Relaxed structures from a DFT study of Au on Ge's site in Ge (Fd-3m)

They can include metastable forms and reference structures, such as a clean host or a free molecule. Learned potentials proposed many of the starting structures, and made any amorphous part.

A periodic cell (AuGe53, charge -1), relaxed in r2SCAN:
54
Lattice="8.5147 -8.5147 0 8.5147 0 8.5147 0 -8.5147 8.5147" pbc="T T T"
Ge 4.964 -3.55 2.1
Ge 7.873 -6.466 2.207
Ge 2.068 -0.621 2.204
Ge 9.228 -10.636 3.55
Ge 3.548 -4.962 3.533
Ge 6.378 -7.805 3.56
Ge 7.79 -9.24 4.974
Ge 4.958 -6.384 4.956
Ge 10.665 -6.364 4.983
Ge 2.125 -3.555 4.955
Ge 7.801 -3.542 4.954
Ge 4.971 -0.717 4.954
Ge 9.279 -13.49 6.382
Ge 6.379 -10.656 6.405
Ge 12.076 -10.663 6.379
Ge 3.547 -7.755 6.374
Ge 9.226 -7.803 6.377
Ge 6.368 -4.951 6.38
Ge 7.83 -12.086 7.795
Ge 4.951 -9.203 7.79
Ge 10.651 -9.231 7.79
Ge 2.109 -6.425 7.834
Ge 7.799 -6.378 7.79
Ge 13.503 -6.406 7.793
Ge 4.965 -3.549 7.835
Ge 10.621 -3.52 7.797
Ge 7.82 -0.673 7.827
Au 9.219 -16.322 9.191
Ge 6.449 -13.545 9.22
Ge 12.049 -13.501 9.16
Ge 9.235 -10.651 9.226
Ge 3.489 -10.575 9.218
Ge 14.915 -10.623 9.157
Ge 6.38 -7.796 9.225
Ge 12.071 -7.811 9.226
Ge 9.216 -4.957 9.226
Ge 10.659 -12.09 10.624
Ge 7.813 -9.218 10.633
Ge 13.508 -9.236 10.625
Ge 4.947 -6.369 10.626
Ge 10.636 -6.392 10.634
Ge 7.794 -3.514 10.622
Ge 14.912 -13.48 12.047
Ge 6.382 -10.649 12.042
Ge 12.06 -10.638 12.047
Ge 12.074 -16.31 12.079
Ge 9.23 -13.482 12.071
Ge 9.225 -7.805 12.08
Ge 13.485 -12.061 13.464
Ge 10.649 -9.23 13.499
Ge 7.803 -6.379 13.5
Ge 14.897 -16.368 14.881
Ge 12.078 -13.461 14.925
Ge 9.171 -10.638 14.89

A periodic cell (AuGe53, charge +1), relaxed in r2SCAN:
54
Lattice="8.5147 -8.5147 0 8.5147 0 8.5147 0 -8.5147 8.5147" pbc="T T T"
Ge 7.769 -6.368 2.089
Ge 4.974 -3.548 2.149
Ge 2.166 -0.749 2.091
Ge 9.22 -10.643 3.499
Ge 6.388 -7.812 3.504
Ge 3.548 -4.972 3.537
Ge 7.82 -9.217 4.924
Ge 10.639 -6.398 4.928
Ge 4.977 -6.378 4.959
Ge 2.142 -3.549 4.961
Ge 7.801 -3.545 4.969
Ge 4.97 -0.721 4.967
Ge 9.272 -13.482 6.428
Ge 6.412 -10.624 6.358
Ge 12.059 -10.639 6.378
Ge 3.564 -7.759 6.423
Ge 9.228 -7.807 6.361
Ge 6.399 -4.975 6.376
Ge 7.834 -12.03 7.791
Ge 5.011 -9.202 7.79
Ge 10.641 -9.218 7.791
Ge 7.819 -6.393 7.79
Ge 13.449 -6.399 7.79
Ge 4.969 -3.554 7.772
Ge 10.635 -3.583 7.797
Ge 2.241 -6.299 7.934
Ge 7.697 -0.809 7.958
Au 9.233 -16.318 9.098
Ge 6.37 -13.457 9.138
Ge 3.583 -10.664 9.138
Ge 9.238 -10.625 9.235
Ge 6.413 -7.797 9.234
Ge 12.051 -7.813 9.232
Ge 9.222 -4.986 9.232
Ge 12.143 -13.407 9.257
Ge 14.82 -10.731 9.266
Ge 10.67 -12.025 10.652
Ge 7.828 -9.208 10.655
Ge 13.449 -9.243 10.654
Ge 5.012 -6.367 10.651
Ge 10.635 -6.402 10.652
Ge 7.794 -3.587 10.654
Ge 12.069 -16.309 12.011
Ge 9.246 -13.487 12.008
Ge 14.926 -13.501 12.12
Ge 6.4 -10.636 12.054
Ge 12.052 -10.626 12.122
Ge 9.232 -7.804 12.105
Ge 13.492 -12.062 13.495
Ge 10.641 -9.2 13.553
Ge 7.832 -6.401 13.553
Ge 14.907 -16.349 14.943
Ge 12.05 -13.496 14.866
Ge 9.212 -10.636 14.947

A periodic cell (AuGe53, charge -3), relaxed in r2SCAN:
54
Lattice="8.5147 -8.5147 0 8.5147 0 8.5147 0 -8.5147 8.5147" pbc="T T T"
Ge 7.793 -6.387 2.059
Ge 2.117 -0.732 2.063
Ge 4.955 -3.56 2.171
Ge 9.291 -10.639 3.545
Ge 6.409 -7.74 3.536
Ge 3.537 -4.986 3.612
Ge 7.817 -9.218 4.905
Ge 10.62 -6.404 4.903
Ge 4.946 -6.442 4.996
Ge 2.086 -3.575 5.001
Ge 7.821 -3.55 4.987
Ge 4.962 -0.683 4.985
Ge 9.261 -13.515 6.439
Ge 12.078 -10.675 6.403
Ge 6.398 -10.625 6.364
Ge 3.51 -7.763 6.443
Ge 9.219 -7.809 6.382
Ge 6.348 -4.956 6.402
Ge 7.784 -12.081 7.792
Ge 4.939 -9.245 7.796
Ge 10.644 -9.236 7.804
Ge 7.788 -6.387 7.803
Ge 13.492 -6.376 7.788
Ge 10.651 -3.542 7.786
Ge 2.026 -6.481 7.89
Ge 4.956 -3.558 7.876
Ge 7.87 -0.652 7.853
Ge 12.011 -13.532 9.171
Ge 9.215 -10.663 9.237
Ge 14.935 -10.61 9.17
Ge 6.362 -7.817 9.237
Ge 12.073 -7.802 9.232
Ge 9.222 -4.957 9.232
Au 9.197 -16.35 9.32
Ge 6.35 -13.459 9.275
Ge 3.566 -10.683 9.276
Ge 10.632 -12.111 10.643
Ge 13.527 -9.215 10.636
Ge 4.911 -6.403 10.641
Ge 7.807 -3.508 10.639
Ge 7.795 -9.234 10.658
Ge 10.638 -6.389 10.655
Ge 12.023 -16.399 12.048
Ge 14.9 -13.493 12.035
Ge 12.057 -10.635 12.035
Ge 9.145 -13.506 12.053
Ge 6.377 -10.646 12.117
Ge 9.217 -7.81 12.102
Ge 13.479 -12.064 13.456
Ge 10.651 -9.242 13.512
Ge 7.783 -6.379 13.512
Ge 14.908 -16.374 14.94
Ge 12.041 -13.505 14.871
Ge 9.171 -10.639 14.933

A periodic cell (AuGe53, charge -2, atomic moments summing to 0.7 μB), relaxed in r2SCAN:
54
Lattice="8.5147 -8.5147 0 8.5147 0 8.5147 0 -8.5147 8.5147" pbc="T T T"
Ge 7.852 -6.425 2.133
Ge 4.969 -3.543 2.117
Ge 2.096 -0.649 2.13
Ge 9.26 -10.621 3.532
Ge 6.399 -7.77 3.537
Ge 3.552 -4.961 3.553
Ge 7.807 -9.221 4.935
Ge 10.653 -6.376 4.944
Ge 4.967 -6.395 4.954
Ge 2.117 -3.544 4.952
Ge 7.817 -3.539 4.958
Ge 4.975 -0.697 4.958
Ge 9.279 -13.481 6.38
Ge 12.077 -10.655 6.38
Ge 6.396 -10.638 6.378
Ge 3.551 -7.756 6.378
Ge 9.228 -7.801 6.374
Ge 6.373 -4.952 6.38
Ge 7.819 -12.078 7.784
Ge 4.957 -9.214 7.78
Ge 10.65 -9.225 7.791
Ge 2.117 -6.408 7.811
Ge 7.804 -6.378 7.79
Ge 13.502 -6.388 7.784
Ge 4.973 -3.541 7.83
Ge 10.64 -3.523 7.787
Ge 7.839 -0.667 7.818
Au 9.236 -16.302 9.19
Ge 6.412 -13.499 9.237
Ge 12.054 -13.494 9.162
Ge 9.232 -10.652 9.222
Ge 3.532 -10.611 9.236
Ge 14.928 -10.614 9.157
Ge 6.379 -7.799 9.221
Ge 12.075 -7.801 9.221
Ge 9.226 -4.952 9.221
Ge 10.655 -12.089 10.625
Ge 7.81 -9.22 10.63
Ge 13.518 -9.221 10.62
Ge 4.945 -6.375 10.627
Ge 10.646 -6.382 10.633
Ge 7.807 -3.509 10.621
Ge 14.913 -13.476 12.04
Ge 12.067 -10.633 12.038
Ge 12.063 -16.34 12.061
Ge 9.203 -13.484 12.059
Ge 6.389 -10.64 12.066
Ge 9.228 -7.802 12.07
Ge 13.487 -12.057 13.458
Ge 10.652 -9.226 13.487
Ge 7.806 -6.377 13.489
Ge 14.907 -16.36 14.895
Ge 12.067 -13.474 14.898
Ge 9.182 -10.634 14.898

A periodic cell (AuGe53, atomic moments summing to 0.6 μB), relaxed in r2SCAN:
54
Lattice="8.5147 -8.5147 0 8.5147 0 8.5147 0 -8.5147 8.5147" pbc="T T T"
Ge 7.819 -6.418 2.14
Ge 4.975 -3.55 2.129
Ge 2.117 -0.693 2.14
Ge 9.227 -10.64 3.527
Ge 6.388 -7.809 3.531
Ge 3.552 -4.967 3.537
Ge 7.81 -9.226 4.949
Ge 4.973 -6.382 4.957
Ge 10.65 -6.386 4.953
Ge 2.138 -3.549 4.958
Ge 7.805 -3.546 4.962
Ge 4.972 -0.717 4.962
Ge 9.281 -13.477 6.405
Ge 6.402 -10.638 6.383
Ge 12.069 -10.647 6.38
Ge 3.565 -7.752 6.402
Ge 9.229 -7.806 6.374
Ge 6.389 -4.966 6.378
Ge 7.838 -12.054 7.796
Ge 4.986 -9.203 7.792
Ge 10.648 -9.224 7.795
Ge 7.81 -6.387 7.794
Ge 13.474 -6.405 7.795
Ge 4.971 -3.551 7.798
Ge 10.631 -3.559 7.797
Ge 2.195 -6.339 7.878
Ge 7.747 -0.761 7.891
Au 9.235 -16.317 9.121
Ge 6.41 -13.499 9.174
Ge 12.109 -13.445 9.218
Ge 14.864 -10.688 9.223
Ge 3.542 -10.626 9.175
Ge 9.239 -10.636 9.236
Ge 6.4 -7.797 9.234
Ge 12.06 -7.813 9.233
Ge 9.222 -4.974 9.232
Ge 10.669 -12.053 10.644
Ge 7.823 -9.213 10.649
Ge 13.476 -9.242 10.645
Ge 4.986 -6.368 10.645
Ge 10.637 -6.397 10.648
Ge 7.796 -3.559 10.646
Ge 12.07 -16.314 12.042
Ge 9.238 -13.489 12.037
Ge 14.922 -13.494 12.096
Ge 6.394 -10.642 12.052
Ge 12.057 -10.632 12.096
Ge 9.232 -7.805 12.098
Ge 13.491 -12.062 13.489
Ge 10.648 -9.21 13.535
Ge 7.824 -6.394 13.536
Ge 14.902 -16.359 14.917
Ge 12.063 -13.486 14.893
Ge 9.197 -10.643 14.92

A periodic cell (AuGe127, charge -1), relaxed in r2SCAN:
128
Lattice="11.353 -11.353 0 11.353 0 11.353 0 -11.353 11.353" pbc="T T T"
Ge 7.837 -6.419 2.121
Ge 4.939 -3.514 2.123
Ge 10.71 -9.317 2.22
Ge 2.069 -0.612 2.22
Ge 6.391 -7.809 3.543
Ge 3.544 -4.96 3.54
Ge 12.063 -13.473 3.564
Ge 9.211 -10.653 3.577
Ge 10.63 -12.077 4.989
Ge 7.794 -9.227 4.975
Ge 13.503 -9.204 4.992
Ge 4.969 -6.382 4.956
Ge 10.649 -6.38 4.97
Ge 2.127 -3.552 4.969
Ge 7.804 -3.553 4.955
Ge 4.982 -0.705 4.976
Ge 12.071 -16.313 6.386
Ge 9.22 -13.491 6.412
Ge 14.907 -13.485 6.382
Ge 6.393 -10.64 6.385
Ge 12.066 -10.641 6.384
Ge 3.551 -7.803 6.375
Ge 9.222 -7.802 6.381
Ge 6.387 -4.968 6.386
Ge 10.647 -14.913 7.814
Ge 7.798 -12.062 7.812
Ge 13.486 -12.062 7.801
Ge 4.978 -9.224 7.781
Ge 10.647 -9.22 7.8
Ge 16.335 -9.221 7.812
Ge 2.13 -6.384 7.789
Ge 7.808 -6.387 7.81
Ge 13.486 -6.37 7.814
Ge 10.644 -3.551 7.785
Ge 4.967 -3.548 7.81
Ge 7.794 -0.711 7.778
Ge 12.114 -19.166 9.214
Ge 9.234 -16.335 9.24
Ge 14.905 -16.33 9.223
Ge 6.377 -13.475 9.238
Ge 12.068 -13.483 9.226
Ge 17.746 -13.484 9.222
Ge 3.558 -10.597 9.201
Ge 9.225 -10.639 9.225
Ge 14.908 -10.645 9.225
Ge 6.381 -7.804 9.222
Ge 12.062 -7.799 9.226
Ge 9.223 -4.959 9.222
Ge 10.671 -17.771 10.638
Ge 7.809 -14.901 10.644
Ge 13.485 -14.907 10.642
Ge 10.647 -12.06 10.642
Ge 16.328 -12.063 10.643
Ge 4.946 -12.036 10.634
Ge 7.803 -9.223 10.642
Ge 13.485 -9.222 10.639
Ge 19.186 -9.248 10.633
Ge 10.644 -6.378 10.643
Ge 16.321 -6.382 10.643
Ge 13.458 -3.512 10.639
Ge 10.634 -0.693 10.647
Ge 2.138 -9.243 10.652
Ge 4.979 -6.379 10.652
Ge 7.796 -3.557 10.65
Au 12.061 -22 12.01
Ge 14.906 -19.159 12.01
Ge 17.74 -16.32 12.044
Ge 20.575 -13.481 12.007
Ge 9.303 -19.24 12.066
Ge 6.388 -16.319 12.059
Ge 12.072 -16.337 12.065
Ge 9.228 -13.481 12.067
Ge 14.907 -13.487 12.064
Ge 3.475 -13.397 12.067
Ge 17.757 -10.651 12.065
Ge 6.374 -10.634 12.066
Ge 12.067 -10.641 12.066
Ge 9.221 -7.799 12.064
Ge 14.902 -7.804 12.068
Ge 12.056 -4.947 12.065
Ge 13.495 -17.766 13.47
Ge 10.653 -14.907 13.472
Ge 16.329 -14.909 13.479
Ge 7.804 -12.054 13.473
Ge 13.487 -12.064 13.48
Ge 19.181 -12.077 13.471
Ge 4.95 -9.207 13.472
Ge 10.645 -9.219 13.48
Ge 16.327 -9.231 13.472
Ge 7.803 -6.373 13.479
Ge 13.475 -6.378 13.472
Ge 10.636 -3.515 13.469
Ge 14.919 -21.983 14.932
Ge 12.069 -19.163 14.918
Ge 17.739 -19.157 14.894
Ge 9.23 -16.327 14.893
Ge 14.899 -16.33 14.895
Ge 20.586 -16.307 14.893
Ge 6.385 -13.476 14.896
Ge 12.064 -13.485 14.901
Ge 17.746 -13.48 14.895
Ge 9.224 -10.642 14.902
Ge 14.907 -10.643 14.903
Ge 12.064 -7.799 14.903
Ge 16.327 -17.736 16.32
Ge 13.487 -14.905 16.317
Ge 19.164 -14.897 16.318
Ge 10.652 -12.056 16.317
Ge 16.328 -12.064 16.319
Ge 7.806 -9.218 16.318
Ge 13.477 -9.23 16.318
Ge 10.645 -6.376 16.319
Ge 17.738 -21.995 17.735
Ge 20.587 -19.159 17.743
Ge 12.063 -16.324 17.737
Ge 17.744 -16.316 17.743
Ge 9.222 -13.485 17.724
Ge 14.898 -13.476 17.743
Ge 14.915 -19.143 17.765
Ge 12.064 -10.644 17.755
Ge 19.164 -17.739 19.16
Ge 16.321 -14.896 19.16
Ge 13.483 -12.062 19.178
Ge 10.646 -9.225 19.177
Ge 20.567 -22.044 20.549
Ge 17.755 -19.16 20.591
Ge 14.896 -16.299 20.593
Ge 12.014 -13.476 20.564

A periodic cell (AuGe127, charge +1), relaxed in r2SCAN:
128
Lattice="11.353 -11.353 0 11.353 0 11.353 0 -11.353 11.353" pbc="T T T"
Ge 10.615 -9.221 2.08
Ge 7.801 -6.38 2.133
Ge 4.973 -3.552 2.134
Ge 2.142 -0.729 2.08
Ge 12.052 -13.47 3.5
Ge 9.229 -10.653 3.506
Ge 6.383 -7.806 3.534
Ge 3.547 -4.97 3.535
Ge 10.646 -12.06 4.944
Ge 7.805 -9.223 4.95
Ge 13.48 -9.229 4.944
Ge 10.643 -6.389 4.946
Ge 2.13 -3.547 4.948
Ge 4.965 -0.711 4.947
Ge 4.966 -6.388 4.964
Ge 7.809 -3.545 4.963
Ge 12.063 -16.317 6.379
Ge 9.23 -13.476 6.373
Ge 14.897 -13.479 6.36
Ge 6.39 -10.64 6.378
Ge 12.062 -10.644 6.367
Ge 3.55 -7.802 6.389
Ge 9.228 -7.808 6.36
Ge 6.387 -4.966 6.369
Ge 10.649 -14.894 7.792
Ge 7.813 -12.057 7.791
Ge 13.483 -12.063 7.785
Ge 4.976 -9.216 7.805
Ge 10.644 -9.222 7.785
Ge 16.313 -9.229 7.791
Ge 2.136 -6.383 7.809
Ge 7.807 -6.389 7.787
Ge 13.479 -6.392 7.793
Ge 4.964 -3.546 7.787
Ge 10.635 -3.542 7.816
Ge 7.804 -0.718 7.812
Ge 9.23 -16.311 9.211
Ge 14.906 -16.313 9.218
Ge 6.397 -13.476 9.211
Ge 12.067 -13.476 9.212
Ge 17.731 -13.487 9.218
Ge 9.232 -10.64 9.212
Ge 14.895 -10.647 9.212
Ge 6.395 -7.801 9.219
Ge 12.06 -7.811 9.213
Ge 9.221 -4.975 9.218
Ge 12.1 -19.167 9.262
Ge 3.549 -10.603 9.255
Ge 10.66 -17.722 10.632
Ge 7.818 -14.89 10.637
Ge 13.486 -14.892 10.633
Ge 10.648 -12.059 10.633
Ge 16.312 -12.065 10.633
Ge 4.987 -12.046 10.63
Ge 7.816 -9.222 10.633
Ge 13.48 -9.226 10.633
Ge 19.137 -9.235 10.633
Ge 10.642 -6.394 10.634
Ge 16.31 -6.394 10.637
Ge 5.013 -6.342 10.629
Ge 7.76 -3.594 10.628
Ge 13.47 -3.565 10.637
Ge 2.221 -9.146 10.754
Ge 10.547 -0.794 10.776
Au 12.067 -21.991 11.943
Ge 9.211 -19.145 12.007
Ge 6.387 -16.319 12.025
Ge 3.565 -13.492 12.008
Ge 14.987 -19.072 12.062
Ge 12.07 -16.307 12.062
Ge 17.739 -16.32 12.071
Ge 20.484 -13.572 12.077
Ge 9.233 -13.474 12.063
Ge 14.898 -13.478 12.063
Ge 17.726 -10.651 12.063
Ge 6.4 -10.636 12.063
Ge 12.064 -10.643 12.06
Ge 9.229 -7.809 12.064
Ge 14.894 -7.811 12.062
Ge 12.055 -4.98 12.063
Ge 13.501 -17.717 13.475
Ge 10.652 -14.892 13.479
Ge 16.315 -14.897 13.482
Ge 7.816 -12.055 13.479
Ge 13.481 -12.058 13.484
Ge 19.129 -12.081 13.484
Ge 4.991 -9.204 13.476
Ge 10.649 -9.226 13.484
Ge 16.312 -9.229 13.479
Ge 7.811 -6.39 13.482
Ge 13.477 -6.394 13.479
Ge 10.626 -3.573 13.481
Ge 14.89 -21.984 14.849
Ge 12.077 -19.177 14.845
Ge 17.755 -19.155 14.917
Ge 9.228 -16.316 14.886
Ge 14.904 -16.306 14.917
Ge 20.573 -16.336 14.918
Ge 6.392 -13.479 14.887
Ge 12.064 -13.476 14.909
Ge 17.72 -13.487 14.919
Ge 9.231 -10.642 14.909
Ge 14.897 -10.643 14.91
Ge 12.063 -7.809 14.909
Ge 16.323 -17.737 16.322
Ge 13.482 -14.886 16.334
Ge 19.157 -14.902 16.323
Ge 10.649 -12.057 16.33
Ge 16.308 -12.061 16.336
Ge 7.821 -9.224 16.334
Ge 13.48 -9.226 16.331
Ge 10.645 -6.398 16.335
Ge 17.738 -21.995 17.731
Ge 14.897 -19.163 17.724
Ge 12.067 -16.32 17.735
Ge 17.74 -16.32 17.743
Ge 9.225 -13.481 17.741
Ge 20.591 -19.17 17.772
Ge 14.889 -13.468 17.773
Ge 12.064 -10.642 17.761
Ge 19.159 -17.74 19.164
Ge 16.321 -14.9 19.164
Ge 13.471 -12.042 19.21
Ge 10.662 -9.237 19.21
Ge 20.589 -22.023 20.619
Ge 17.727 -19.162 20.563
Ge 14.896 -16.328 20.564
Ge 12.04 -13.461 20.625

A periodic cell (AuGe127, atomic moments summing to 0.6 μB), relaxed in r2SCAN:
128
Lattice="11.353 -11.353 0 11.353 0 11.353 0 -11.353 11.353" pbc="T T T"
Ge 10.659 -9.269 2.141
Ge 7.819 -6.398 2.127
Ge 4.958 -3.532 2.126
Ge 2.102 -0.68 2.142
Ge 12.058 -13.475 3.535
Ge 9.221 -10.651 3.541
Ge 6.388 -7.805 3.539
Ge 3.55 -4.965 3.536
Ge 10.637 -12.069 4.965
Ge 7.799 -9.225 4.961
Ge 13.489 -9.218 4.967
Ge 4.966 -6.386 4.961
Ge 10.645 -6.385 4.954
Ge 2.131 -3.552 4.957
Ge 7.808 -3.547 4.961
Ge 4.974 -0.709 4.958
Ge 12.069 -16.314 6.381
Ge 9.225 -13.484 6.392
Ge 14.903 -13.482 6.368
Ge 6.394 -10.639 6.382
Ge 12.063 -10.644 6.375
Ge 3.551 -7.803 6.383
Ge 9.225 -7.804 6.369
Ge 6.388 -4.967 6.374
Ge 10.649 -14.903 7.802
Ge 7.807 -12.06 7.802
Ge 13.485 -12.064 7.792
Ge 4.98 -9.219 7.793
Ge 10.644 -9.222 7.792
Ge 16.322 -9.227 7.802
Ge 2.134 -6.381 7.798
Ge 7.808 -6.387 7.796
Ge 13.481 -6.385 7.803
Ge 4.967 -3.548 7.795
Ge 10.642 -3.549 7.802
Ge 7.801 -0.713 7.798
Ge 12.109 -19.161 9.237
Ge 9.233 -16.323 9.226
Ge 14.906 -16.319 9.22
Ge 6.387 -13.475 9.225
Ge 12.068 -13.479 9.22
Ge 17.738 -13.487 9.219
Ge 3.557 -10.597 9.228
Ge 9.229 -10.639 9.219
Ge 14.9 -10.648 9.22
Ge 6.39 -7.8 9.221
Ge 12.059 -7.806 9.22
Ge 9.221 -4.967 9.22
Ge 10.667 -17.744 10.637
Ge 7.814 -14.895 10.64
Ge 13.487 -14.898 10.639
Ge 10.646 -12.06 10.639
Ge 16.32 -12.066 10.638
Ge 4.967 -12.04 10.634
Ge 7.81 -9.22 10.639
Ge 13.482 -9.225 10.637
Ge 19.157 -9.241 10.636
Ge 4.998 -6.357 10.641
Ge 10.641 -6.386 10.639
Ge 16.316 -6.39 10.64
Ge 7.778 -3.575 10.639
Ge 13.465 -3.546 10.638
Ge 2.189 -9.181 10.699
Ge 10.586 -0.752 10.715
Au 12.071 -21.99 11.962
Ge 9.254 -19.19 12.035
Ge 14.952 -19.11 12.039
Ge 6.388 -16.319 12.041
Ge 20.527 -13.53 12.048
Ge 3.521 -13.449 12.033
Ge 12.073 -16.32 12.065
Ge 17.742 -16.318 12.06
Ge 9.23 -13.479 12.066
Ge 14.906 -13.485 12.065
Ge 17.739 -10.653 12.066
Ge 6.388 -10.633 12.066
Ge 12.065 -10.643 12.065
Ge 9.224 -7.802 12.066
Ge 14.899 -7.808 12.065
Ge 12.053 -4.966 12.066
Ge 13.499 -17.74 13.475
Ge 10.652 -14.898 13.476
Ge 16.324 -14.905 13.484
Ge 7.81 -12.055 13.476
Ge 13.487 -12.062 13.482
Ge 19.154 -12.079 13.481
Ge 4.971 -9.206 13.477
Ge 10.647 -9.221 13.482
Ge 16.32 -9.227 13.476
Ge 7.806 -6.38 13.484
Ge 13.478 -6.386 13.476
Ge 10.63 -3.547 13.479
Ge 14.899 -21.988 14.887
Ge 12.072 -19.172 14.878
Ge 17.748 -19.157 14.908
Ge 9.228 -16.319 14.889
Ge 14.901 -16.316 14.909
Ge 20.58 -16.323 14.91
Ge 6.39 -13.479 14.89
Ge 12.064 -13.479 14.905
Ge 17.733 -13.483 14.91
Ge 9.229 -10.642 14.904
Ge 14.904 -10.642 14.906
Ge 12.064 -7.803 14.906
Ge 16.324 -17.737 16.322
Ge 13.483 -14.894 16.327
Ge 19.158 -14.902 16.323
Ge 10.649 -12.058 16.324
Ge 16.317 -12.062 16.33
Ge 7.814 -9.223 16.327
Ge 13.479 -9.228 16.323
Ge 10.646 -6.389 16.33
Ge 17.737 -21.997 17.733
Ge 14.906 -19.156 17.743
Ge 12.065 -16.326 17.734
Ge 17.74 -16.319 17.745
Ge 9.225 -13.483 17.737
Ge 20.588 -19.166 17.76
Ge 14.893 -13.472 17.76
Ge 12.064 -10.643 17.756
Ge 19.161 -17.739 19.164
Ge 16.32 -14.899 19.164
Ge 13.477 -12.049 19.196
Ge 10.657 -9.231 19.195
Ge 20.579 -22.03 20.589
Ge 17.739 -19.162 20.576
Ge 14.897 -16.318 20.577
Ge 12.03 -13.471 20.597

A periodic cell (AuGe127, charge -1), relaxed in r2SCAN:
128
Lattice="11.353 -11.353 0 11.353 0 11.353 0 -11.353 11.353" pbc="T T T"
Ge 10.641 -9.256 2.089
Ge 7.803 -6.383 2.119
Ge 4.979 -3.556 2.126
Ge 2.133 -0.687 2.152
Ge 9.234 -10.635 3.546
Ge 6.399 -7.808 3.548
Ge 12.112 -13.481 3.564
Ge 3.554 -4.961 3.554
Ge 10.655 -12.066 4.957
Ge 7.812 -9.229 4.972
Ge 13.491 -9.235 4.957
Ge 4.97 -6.391 4.96
Ge 10.655 -6.401 4.964
Ge 2.129 -3.554 4.983
Ge 7.816 -3.555 4.962
Ge 4.986 -0.71 4.986
Ge 12.068 -16.319 6.387
Ge 9.231 -13.474 6.39
Ge 14.914 -13.489 6.393
Ge 6.391 -10.647 6.384
Ge 12.068 -10.645 6.386
Ge 3.552 -7.805 6.386
Ge 9.23 -7.807 6.386
Ge 6.391 -4.971 6.381
Ge 10.646 -14.902 7.808
Ge 7.805 -12.062 7.813
Ge 13.49 -12.065 7.807
Ge 4.977 -9.227 7.797
Ge 10.65 -9.226 7.808
Ge 16.323 -9.222 7.806
Ge 2.123 -6.38 7.79
Ge 7.809 -6.385 7.804
Ge 13.483 -6.377 7.811
Ge 4.973 -3.557 7.812
Ge 10.652 -3.541 7.806
Ge 7.792 -0.704 7.784
Ge 12.077 -19.154 9.207
Ge 9.229 -16.322 9.232
Ge 14.903 -16.335 9.224
Ge 6.377 -13.471 9.238
Ge 12.07 -13.486 9.227
Ge 17.749 -13.482 9.22
Ge 3.543 -10.626 9.224
Ge 9.226 -10.639 9.229
Ge 14.908 -10.645 9.227
Ge 6.386 -7.806 9.22
Ge 12.061 -7.797 9.228
Ge 9.227 -4.957 9.22
Ge 10.643 -17.758 10.642
Ge 7.803 -14.9 10.645
Ge 13.486 -14.913 10.647
Ge 10.647 -12.065 10.645
Ge 16.331 -12.065 10.646
Ge 2.077 -9.243 10.613
Ge 7.802 -9.224 10.649
Ge 13.487 -9.22 10.643
Ge 19.165 -9.217 10.639
Ge 4.966 -6.399 10.648
Ge 10.646 -6.372 10.648
Ge 16.316 -6.373 10.643
Ge 7.816 -3.539 10.646
Ge 10.628 -0.623 10.614
Ge 4.94 -12.061 10.657
Ge 13.481 -3.507 10.662
Ge 14.872 -19.194 12.041
Ge 20.606 -13.444 12.043
Au 12.096 -22.035 12.073
Ge 9.227 -19.165 12.085
Ge 6.39 -16.321 12.069
Ge 12.062 -16.335 12.061
Ge 17.741 -16.318 12.06
Ge 3.55 -13.474 12.121
Ge 9.224 -13.483 12.066
Ge 14.907 -13.487 12.06
Ge 6.376 -10.643 12.063
Ge 12.066 -10.64 12.062
Ge 17.75 -10.64 12.061
Ge 9.223 -7.796 12.06
Ge 14.903 -7.799 12.064
Ge 12.065 -4.948 12.065
Ge 13.481 -17.761 13.478
Ge 10.648 -14.908 13.481
Ge 16.324 -14.907 13.486
Ge 7.801 -12.062 13.483
Ge 13.488 -12.065 13.479
Ge 19.17 -12.061 13.483
Ge 4.945 -9.235 13.485
Ge 10.644 -9.218 13.48
Ge 16.326 -9.223 13.481
Ge 7.807 -6.377 13.484
Ge 13.484 -6.376 13.482
Ge 10.66 -3.511 13.484
Ge 14.924 -22.037 14.927
Ge 12.054 -19.193 14.879
Ge 17.731 -19.158 14.89
Ge 9.232 -16.334 14.899
Ge 14.9 -16.333 14.896
Ge 20.585 -16.299 14.891
Ge 6.389 -13.488 14.908
Ge 12.066 -13.484 14.899
Ge 17.746 -13.482 14.898
Ge 9.224 -10.641 14.898
Ge 14.906 -10.644 14.899
Ge 12.065 -7.798 14.9
Ge 16.321 -17.741 16.326
Ge 13.49 -14.905 16.318
Ge 19.162 -14.897 16.327
Ge 10.646 -12.061 16.318
Ge 16.327 -12.065 16.32
Ge 7.801 -9.218 16.313
Ge 13.485 -9.223 16.317
Ge 10.643 -6.372 16.314
Ge 17.742 -21.994 17.736
Ge 14.895 -19.159 17.742
Ge 20.577 -19.15 17.726
Ge 12.067 -16.318 17.735
Ge 17.74 -16.318 17.745
Ge 9.227 -13.483 17.738
Ge 14.901 -13.477 17.739
Ge 12.063 -10.639 17.739
Ge 10.638 -9.213 19.149
Ge 19.161 -17.739 19.162
Ge 16.319 -14.894 19.164
Ge 13.485 -12.056 19.161
Ge 20.554 -21.997 20.543
Ge 17.735 -19.153 20.583
Ge 14.889 -16.297 20.589
Ge 12.049 -13.445 20.595
